Relaxed structures from a DFT study of interstitial Al in InSe (R3m)

They can include metastable forms and reference structures, such as a clean host or a free molecule. Learned potentials proposed many of the starting structures, and made any amorphous part.

A periodic cell (1 Al, 24 In and 24 Se atoms, charge +3), relaxed in r2SCAN+rVV10:
49
Lattice="-8.0384 2.3205 -8.4174 -2.0096 -8.1217 -8.4174 -10.048 1.1602 8.4174" pbc="T T T"
In -10.018 -5.793 -14.12
Se -10.06 -3.458 -12.874
Se -6.055 -5.859 -9.846
Se -10.081 -5.815 -9.828
Se -8.095 -2.311 -9.847
Se -12.219 -2.226 -9.654
In -8.052 -4.647 -8.616
In -16.055 -4.693 -8.512
In -12.089 -4.707 -8.501
In -9.996 -1.124 -8.5
In -14.074 -1.145 -8.021
In -3.956 -4.679 -5.863
In -6.027 -1.093 -5.851
In -8.074 -4.658 -5.847
In -16.076 -4.625 -5.702
In -12.055 -4.624 -5.699
In -10.115 -1.134 -5.662
In -12.074 2.244 -5.661
In -14.073 -1.153 -5.267
Se -10.013 -5.777 -4.471
Se -14.065 -5.797 -4.426
Se -6.009 -5.652 -4.45
Se -7.894 -2.385 -4.442
Se -4.168 -2.416 -4.44
Se -6.01 1.128 -4.443
Se -10.021 1.172 -4.401
Se -16.163 -2.372 -4.312
Se -11.966 -2.379 -4.291
Se -14.081 1.276 -4.282
Al -5.994 -3.501 -2.894
Se -11.998 -4.668 -1.408
Se -14.095 -1.181 -1.425
Se -10.086 -1.145 -1.363
Se -12.062 2.275 -1.363
Se -16.073 2.374 -1.407
Se -7.836 -4.54 -1.283
Se -6.02 -1.338 -1.253
Se -1.992 -1.145 -1.328
In -14.064 -3.525 -0.221
In -16.105 0.019 -0.21
In -12.016 -6.941 -0.064
In -10.064 -3.443 -0.103
In -12.138 -0.05 -0.09
In -8.102 0.007 -0.095
In -3.976 0.023 -0.075
In -10.028 -3.492 2.703
In -11.994 0.033 2.727
In -8.024 0.008 2.71
Se -10.033 -1.168 3.982

A periodic cell (1 Al, 24 In and 24 Se atoms, charge +2, atomic moments summing to 0.5 μB), relaxed in r2SCAN+rVV10:
49
Lattice="-8.0384 2.3205 -8.4174 -2.0096 -8.1217 -8.4174 -10.048 1.1602 8.4174" pbc="T T T"
In -10.032 -5.795 -14.075
Se -10.064 -3.463 -12.817
Se -10.077 -5.833 -9.768
Se -6.045 -5.849 -9.806
Se -8.087 -2.313 -9.795
Se -12.186 -2.261 -9.635
In -8.046 -4.652 -8.56
In -10.027 -1.104 -8.483
In -16.06 -4.687 -8.446
In -12.075 -4.696 -8.445
In -14.046 -1.18 -8.033
In -8.071 -4.666 -5.786
In -3.967 -4.666 -5.79
In -6.025 -1.094 -5.792
In -10.103 -1.117 -5.659
In -16.072 -4.638 -5.638
In -12.046 -4.619 -5.644
In -12.066 2.282 -5.643
In -14.064 -1.154 -5.281
Se -14.051 -5.805 -4.38
Se -10.014 -5.792 -4.414
Se -6.014 -5.674 -4.403
Se -7.947 -2.363 -4.434
Se -4.101 -2.363 -4.437
Se -6.022 1.133 -4.386
Se -10.037 1.175 -4.367
Se -16.152 -2.372 -4.267
Se -11.964 -2.359 -4.26
Se -14.064 1.257 -4.251
Al -6.046 -3.477 -2.902
Se -14.084 -1.176 -1.381
Se -16.063 2.365 -1.36
Se -12.006 -4.661 -1.348
Se -10.07 -1.169 -1.337
Se -1.978 -1.126 -1.338
Se -12.061 2.283 -1.311
Se -7.883 -4.568 -1.208
Se -6.018 -1.345 -1.219
In -14.067 -3.515 -0.152
In -16.099 0.015 -0.153
In -12.101 -0.049 -0.055
In -12.021 -6.953 -0.026
In -10.06 -3.458 -0.029
In -8.086 -0.02 -0.044
In -3.979 0.001 -0.05
In -10.031 -3.482 2.773
In -12.006 0.017 2.755
In -8.02 -0.009 2.764
Se -10.033 -1.159 4.046

A periodic cell (1 Al, 24 In and 24 Se atoms, charge +2, atomic moments summing to 0.5 μB), relaxed in r2SCAN+rVV10:
49
Lattice="-8.0384 2.3205 -8.4174 -2.0096 -8.1217 -8.4174 -10.048 1.1602 8.4174" pbc="T T T"
In -10.041 -5.809 -13.993
Se -10.045 -3.473 -12.77
Se -10.048 -5.799 -9.702
Se -6.068 -5.835 -9.722
Se -8.088 -2.326 -9.718
Se -12.046 -2.215 -9.672
In -12.053 -4.777 -8.354
In -16.066 -4.656 -8.441
In -19.966 -4.564 -8.378
In -8.043 -4.639 -8.419
In -14.144 -1.203 -8.287
In -9.974 -1.223 -8.262
In -4.022 -4.848 -5.741
In -6.196 -1.068 -5.727
In -16.071 -4.654 -5.649
In -12.034 -4.665 -5.559
In -8.023 -4.634 -5.628
In -14.088 -1.178 -5.513
In -10.057 -1.177 -5.487
In -12.082 2.32 -5.485
Se -3.987 -2.314 -4.735
Se -14.078 -5.819 -4.332
Se -9.997 -5.777 -4.297
Se -6.015 -5.765 -4.307
Se -16.124 -2.353 -4.341
Se -12.069 -2.35 -4.288
Se -7.998 -2.333 -4.304
Se -6.012 1.147 -4.338
Se -14.103 1.153 -4.293
Se -10.03 1.17 -4.299
Al -4.002 -2.307 -2.313
Se -12.037 -4.65 -1.325
Se -8.02 -4.638 -1.273
Se -14.101 -1.179 -1.293
Se -10.023 -1.164 -1.327
Se -5.933 -1.203 -1.251
Se -16.081 2.338 -1.324
Se -12.042 2.34 -1.318
Se -2.078 -1.188 -1.193
In -14.079 -3.518 -0.093
In -16.111 0.009 -0.082
In -12.05 -0.003 -0.108
In -10.045 -3.465 -0.025
In -8.158 0.071 0.061
In -4.042 0.107 0.158
In -11.837 0.118 2.654
In -10.052 -3.471 2.765
In -8.059 0.027 2.856
Se -10.065 -1.176 4.098

A periodic cell (24 In and 24 Se atoms), relaxed in HSE06:
48
Lattice="-8.0384 2.3205 -8.4174 -2.0096 -8.1217 -8.4174 -10.048 1.1602 8.4174" pbc="T T T"
In -10.046 -5.8 -14.074
Se -10.044 -3.48 -12.819
Se -10.051 -5.802 -9.694
Se -6.032 -5.802 -9.694
Se -12.06 -2.321 -9.694
Se -8.041 -2.321 -9.694
In -16.08 -4.642 -8.44
In -12.061 -4.642 -8.44
In -8.041 -4.642 -8.44
In -10.051 -1.161 -8.44
In -16.075 -4.64 -5.657
In -12.056 -4.64 -5.657
In -8.037 -4.64 -5.657
In -4.018 -4.64 -5.657
In -14.066 -1.159 -5.656
In -10.046 -1.159 -5.656
In -6.027 -1.159 -5.657
Se -14.063 -5.801 -4.402
Se -10.043 -5.801 -4.401
Se -6.024 -5.801 -4.402
Se -16.072 -2.32 -4.402
Se -12.053 -2.32 -4.401
Se -8.034 -2.32 -4.402
Se -4.015 -2.32 -4.402
Se -14.063 1.161 -4.401
Se -10.044 1.161 -4.402
Se -6.024 1.161 -4.402
Se -12.06 -4.642 -1.276
Se -8.041 -4.642 -1.276
Se -14.07 -1.161 -1.276
Se -10.051 -1.161 -1.276
Se -6.032 -1.161 -1.276
Se -2.012 -1.161 -1.276
Se -16.079 2.32 -1.276
Se -12.06 2.32 -1.276
In -14.07 -3.482 -0.022
In -10.051 -3.482 -0.022
In -6.032 -3.482 -0.022
In -16.08 -0.001 -0.022
In -12.061 -0.001 -0.022
In -8.042 -0.001 -0.022
In -4.022 -0.001 -0.022
In -10.046 -3.479 2.761
In -12.056 0.001 2.761
In -8.037 0.001 2.761
In -4.018 0.001 2.761
Se -10.043 -1.16 4.016
In -10.051 1.159 8.395

A periodic cell (1 Al, 24 In and 24 Se atoms, charge +3), relaxed in HSE06:
49
Lattice="-8.0384 2.3205 -8.4174 -2.0096 -8.1217 -8.4174 -10.048 1.1602 8.4174" pbc="T T T"
In -10.064 -5.813 -13.986
Se -10.036 -3.477 -12.786
Se -10.052 -5.798 -9.701
Se -6.053 -5.837 -9.71
Se -8.077 -2.32 -9.711
Se -12.054 -2.188 -9.638
In -12.097 -4.801 -8.394
In -16.085 -4.647 -8.447
In -8.026 -4.632 -8.428
In -19.922 -4.542 -8.376
In -14.186 -1.235 -8.253
In -9.941 -1.227 -8.239
In -4.027 -4.844 -5.714
In -16.084 -4.639 -5.658
In -6.193 -1.069 -5.712
In -12.049 -4.586 -5.587
In -8.006 -4.624 -5.644
In -14.1 -1.183 -5.483
In -10.041 -1.167 -5.468
In -12.057 2.33 -5.463
Se -3.994 -2.318 -4.648
Se -14.059 -5.788 -4.389
Se -10.027 -5.794 -4.422
Se -6.019 1.161 -4.363
Se -6.027 -5.759 -4.303
Se -16.132 -2.356 -4.335
Se -12.061 -2.327 -4.283
Se -7.994 -2.342 -4.308
Se -14.07 1.151 -4.285
Se -10.026 1.167 -4.284
Al -4.008 -2.312 -2.254
Se -12.055 -4.652 -1.325
Se -8.031 -4.638 -1.284
Se -14.083 -1.172 -1.285
Se -10.038 -1.183 -1.341
Se -16.086 2.327 -1.327
Se -12.077 2.337 -1.34
Se -5.906 -1.225 -1.209
Se -2.115 -1.218 -1.197
In -14.075 -3.507 -0.075
In -16.098 0.006 -0.075
In -12.063 -0.005 -0.102
In -10.053 -3.482 -0.031
In -8.192 0.051 0.021
In -4.019 0.128 0.184
In -11.871 0.106 2.679
In -10.045 -3.485 2.757
In -7.982 -0.022 2.825
Se -10.025 -1.163 4.026

A periodic cell (1 Al, 24 In and 24 Se atoms, charge +2, net moment 1 μB), relaxed in HSE06:
49
Lattice="-8.0384 2.3205 -8.4174 -2.0096 -8.1217 -8.4174 -10.048 1.1602 8.4174" pbc="T T T"
In -10.222 -5.729 -14.172
Se -10.096 -3.468 -12.847
Se -10.083 -5.816 -9.799
Se -12.113 -2.305 -9.784
Se -8.096 -2.328 -9.792
Se -6.079 -5.919 -9.525
In -16.147 -4.624 -8.736
In -12.115 -4.655 -8.588
In -8.168 -4.603 -8.479
In -10.097 -1.243 -8.482
In -14.118 -1.259 -8.447
In -6.109 -1.183 -8.445
In -16.102 -4.562 -5.979
In -11.991 -4.574 -5.79
Al -6.128 -1.198 -5.778
In -4.088 -4.731 -5.732
In -8.057 -4.619 -5.694
In -14.124 -1.194 -5.652
In -10.064 -1.124 -5.7
In -12.147 2.303 -5.281
Se -6.053 1.04 -4.794
Se -14.133 -5.804 -4.685
Se -4.159 -2.21 -4.731
Se -7.93 -2.225 -4.551
Se -16.164 -2.405 -4.479
Se -10.077 -5.755 -4.427
Se -12.055 -2.321 -4.444
Se -6.078 -5.707 -4.324
Se -14.249 1.092 -4.327
Se -10.011 1.128 -4.326
In -4.115 0.042 -2.954
Se -12.087 2.327 -1.479
Se -12.082 -4.603 -1.401
Se -8.073 -4.569 -1.432
Se -14.19 -1.184 -1.409
Se -10.033 -1.178 -1.42
Se -16.194 2.277 -1.394
Se -5.997 -1.117 -1.085
Se -2.163 -1.118 -1.144
In -12.112 -0.028 -0.302
In -12.059 -6.886 -0.125
In -10.069 -3.465 -0.106
In -14.037 -3.44 -0.097
In -8.165 0.051 -0.03
In -4.062 -0.02 0.399
In -12.048 -0.02 2.459
In -10.105 -3.481 2.686
In -8.131 0.024 2.762
Se -10.188 -1.15 3.94

A periodic cell (1 Al, 24 In and 24 Se atoms, charge +1), relaxed in HSE06:
49
Lattice="-8.0384 2.3205 -8.4174 -2.0096 -8.1217 -8.4174 -10.048 1.1602 8.4174" pbc="T T T"
In -10.245 -5.697 -14.233
Se -10.101 -3.473 -12.845
Se -10.043 -5.837 -9.804
Se -12.103 -2.279 -9.766
Se -8.091 -2.34 -9.773
Se -6.08 -5.882 -9.509
In -16.147 -4.633 -8.698
In -12.062 -4.645 -8.614
In -8.153 -4.606 -8.45
In -10.072 -1.239 -8.453
In -14.121 -1.262 -8.411
In -6.11 -1.182 -8.429
In -16.123 -4.594 -5.941
In -4.068 -4.734 -5.761
In -11.97 -4.565 -5.837
Al -6.122 -1.18 -5.762
In -8.067 -4.612 -5.676
In -10.046 -1.125 -5.683
In -14.13 -1.222 -5.633
In -12.147 2.293 -5.352
Se -4.166 -2.263 -4.753
Se -6.151 1.081 -4.834
Se -14.061 -5.752 -4.72
Se -16.184 -2.415 -4.469
Se -7.916 -2.222 -4.529
Se -10.087 -5.747 -4.416
Se -6.067 -5.731 -4.366
Se -12.042 -2.329 -4.449
Se -14.241 1.089 -4.35
Se -10.016 1.15 -4.355
In -4.135 0.051 -3
Se -12.088 -4.587 -1.447
Se -8.072 -4.58 -1.398
Se -14.18 -1.174 -1.389
Se -10.036 -1.17 -1.398
Se -16.193 2.283 -1.373
Se -12.075 2.334 -1.447
Se -2.125 -1.168 -1.154
Se -6.048 -1.153 -1.04
In -12.11 -0.022 -0.268
In -12.089 -6.863 -0.15
In -14.04 -3.452 -0.101
In -10.092 -3.473 -0.111
In -8.165 0.045 0.001
In -4.043 -0.034 0.328
In -12.072 0 2.493
In -10.119 -3.49 2.686
In -8.146 0.03 2.783
Se -10.203 -1.159 3.943

A periodic cell (24 In and 24 Se atoms), relaxed in DD-RSH-CAM:
48
Lattice="-8.0384 2.3205 -8.4174 -2.0096 -8.1217 -8.4174 -10.048 1.1602 8.4174" pbc="T T T"
In -10.046 -5.8 -14.064
Se -10.043 -3.48 -12.808
Se -10.051 -5.802 -9.704
Se -6.032 -5.802 -9.705
Se -12.06 -2.321 -9.704
Se -8.041 -2.321 -9.705
In -16.08 -4.642 -8.449
In -12.061 -4.642 -8.449
In -8.042 -4.642 -8.449
In -10.051 -1.161 -8.449
In -16.075 -4.64 -5.647
In -12.056 -4.64 -5.647
In -8.037 -4.64 -5.647
In -4.017 -4.64 -5.647
In -14.065 -1.159 -5.647
In -10.046 -1.159 -5.647
In -6.027 -1.159 -5.647
Se -14.063 -5.801 -4.391
Se -10.043 -5.801 -4.391
Se -6.024 -5.801 -4.391
Se -16.072 -2.32 -4.391
Se -12.053 -2.32 -4.391
Se -8.034 -2.32 -4.391
Se -4.015 -2.32 -4.391
Se -14.063 1.161 -4.391
Se -10.043 1.161 -4.391
Se -6.024 1.161 -4.391
Se -12.06 -4.641 -1.287
Se -8.041 -4.641 -1.287
Se -14.07 -1.161 -1.287
Se -10.051 -1.161 -1.287
Se -6.032 -1.161 -1.287
Se -2.013 -1.161 -1.287
Se -16.08 2.32 -1.287
Se -12.06 2.32 -1.287
In -14.07 -3.481 -0.032
In -10.051 -3.481 -0.032
In -6.032 -3.482 -0.031
In -16.08 -0.001 -0.032
In -12.061 -0.001 -0.032
In -8.042 -0.001 -0.032
In -4.022 -0.001 -0.032
In -10.046 -3.48 2.77
In -12.056 0.001 2.77
In -8.037 0.001 2.771
In -4.018 0.001 2.77
Se -10.043 -1.16 4.027
In -10.051 1.159 8.386

A periodic cell (1 Al, 24 In and 24 Se atoms, charge +3), relaxed in DD-RSH-CAM:
49
Lattice="-8.0384 2.3205 -8.4174 -2.0096 -8.1217 -8.4174 -10.048 1.1602 8.4174" pbc="T T T"
In -10.062 -5.812 -13.975
Se -10.036 -3.476 -12.775
Se -10.053 -5.798 -9.71
Se -6.054 -5.838 -9.721
Se -8.079 -2.32 -9.722
Se -12.054 -2.184 -9.647
In -16.086 -4.647 -8.457
In -12.096 -4.795 -8.403
In -8.027 -4.632 -8.438
In -19.928 -4.545 -8.385
In -14.187 -1.235 -8.258
In -9.94 -1.227 -8.244
In -4.027 -4.845 -5.708
In -6.194 -1.069 -5.706
In -16.084 -4.639 -5.648
In -12.049 -4.588 -5.577
In -8.006 -4.623 -5.635
In -14.1 -1.183 -5.471
In -10.04 -1.169 -5.456
In -12.057 2.331 -5.451
Se -3.994 -2.318 -4.647
Se -14.06 -5.79 -4.378
Se -10.026 -5.794 -4.412
Se -6.018 1.159 -4.352
Se -6.025 -5.757 -4.292
Se -16.133 -2.357 -4.324
Se -12.061 -2.329 -4.272
Se -7.991 -2.342 -4.297
Se -14.071 1.152 -4.273
Se -10.025 1.168 -4.274
Al -4.008 -2.312 -2.26
Se -10.036 -1.182 -1.351
Se -12.055 -4.654 -1.335
Se -8.031 -4.638 -1.294
Se -14.083 -1.172 -1.297
Se -16.088 2.328 -1.338
Se -12.076 2.339 -1.349
Se -5.903 -1.227 -1.218
Se -2.119 -1.22 -1.206
In -14.075 -3.507 -0.087
In -16.099 0.007 -0.086
In -12.063 -0.004 -0.114
In -10.054 -3.482 -0.041
In -8.186 0.049 0.012
In -4.019 0.129 0.18
In -11.87 0.106 2.685
In -10.045 -3.485 2.766
In -7.983 -0.022 2.836
Se -10.026 -1.163 4.037

A periodic cell (1 Al, 24 In and 24 Se atoms, charge +2, net moment 1 μB), relaxed in DD-RSH-CAM:
49
Lattice="-8.0384 2.3205 -8.4174 -2.0096 -8.1217 -8.4174 -10.048 1.1602 8.4174" pbc="T T T"
In -10.219 -5.729 -14.164
Se -10.096 -3.469 -12.836
Se -10.081 -5.817 -9.811
Se -12.113 -2.305 -9.795
Se -8.096 -2.327 -9.8
Se -6.081 -5.923 -9.534
In -16.147 -4.623 -8.746
In -12.113 -4.655 -8.598
In -8.169 -4.603 -8.487
In -14.118 -1.258 -8.455
In -10.098 -1.242 -8.49
In -6.109 -1.182 -8.457
In -16.104 -4.562 -5.973
In -11.992 -4.575 -5.782
Al -6.128 -1.198 -5.777
In -4.085 -4.73 -5.723
In -8.058 -4.617 -5.684
In -10.062 -1.124 -5.69
In -14.124 -1.196 -5.642
In -12.146 2.303 -5.263
Se -6.053 1.037 -4.787
Se -14.134 -5.804 -4.678
Se -4.162 -2.208 -4.725
Se -16.164 -2.407 -4.469
Se -7.926 -2.222 -4.543
Se -10.077 -5.755 -4.417
Se -12.054 -2.321 -4.434
Se -6.077 -5.704 -4.315
Se -14.251 1.09 -4.317
Se -10.007 1.127 -4.315
In -4.115 0.04 -2.952
Se -12.087 2.328 -1.489
Se -12.083 -4.603 -1.415
Se -8.074 -4.568 -1.442
Se -14.19 -1.186 -1.417
Se -10.032 -1.179 -1.43
Se -16.196 2.278 -1.402
Se -2.167 -1.116 -1.154
Se -5.994 -1.115 -1.091
In -12.112 -0.028 -0.312
In -12.062 -6.884 -0.133
In -10.07 -3.465 -0.115
In -14.037 -3.444 -0.105
In -8.165 0.052 -0.038
In -4.061 -0.02 0.402
In -12.049 -0.021 2.465
In -10.105 -3.481 2.696
In -8.132 0.024 2.772
Se -10.19 -1.15 3.95

A periodic cell (1 Al, 24 In and 24 Se atoms, charge +1), relaxed in DD-RSH-CAM:
49
Lattice="-8.0384 2.3205 -8.4174 -2.0096 -8.1217 -8.4174 -10.048 1.1602 8.4174" pbc="T T T"
In -10.244 -5.696 -14.226
Se -10.1 -3.474 -12.834
Se -10.041 -5.837 -9.816
Se -12.103 -2.279 -9.776
Se -8.091 -2.339 -9.781
Se -6.082 -5.886 -9.518
In -16.146 -4.632 -8.708
In -12.06 -4.645 -8.624
In -8.153 -4.606 -8.457
In -10.073 -1.239 -8.461
In -14.121 -1.262 -8.419
In -6.109 -1.182 -8.44
In -16.125 -4.593 -5.936
In -4.066 -4.733 -5.753
In -11.97 -4.565 -5.829
Al -6.122 -1.18 -5.76
In -8.067 -4.61 -5.667
In -10.044 -1.126 -5.674
In -14.13 -1.224 -5.623
In -12.147 2.292 -5.336
Se -6.149 1.078 -4.829
Se -14.064 -5.752 -4.714
Se -4.167 -2.26 -4.748
Se -16.184 -2.416 -4.46
Se -7.912 -2.22 -4.522
Se -10.087 -5.747 -4.407
Se -6.067 -5.729 -4.357
Se -12.041 -2.329 -4.44
Se -14.243 1.088 -4.341
Se -10.013 1.149 -4.345
In -4.136 0.049 -2.998
Se -12.089 -4.586 -1.459
Se -12.075 2.335 -1.457
Se -8.073 -4.579 -1.408
Se -14.18 -1.176 -1.397
Se -10.035 -1.17 -1.408
Se -16.195 2.284 -1.381
Se -2.129 -1.166 -1.163
Se -6.045 -1.151 -1.047
In -12.11 -0.022 -0.277
In -12.091 -6.86 -0.158
In -14.041 -3.455 -0.109
In -10.093 -3.473 -0.12
In -8.166 0.046 -0.008
In -4.042 -0.033 0.331
In -12.072 -0.001 2.499
In -10.119 -3.491 2.697
In -8.147 0.03 2.792
Se -10.204 -1.159 3.953
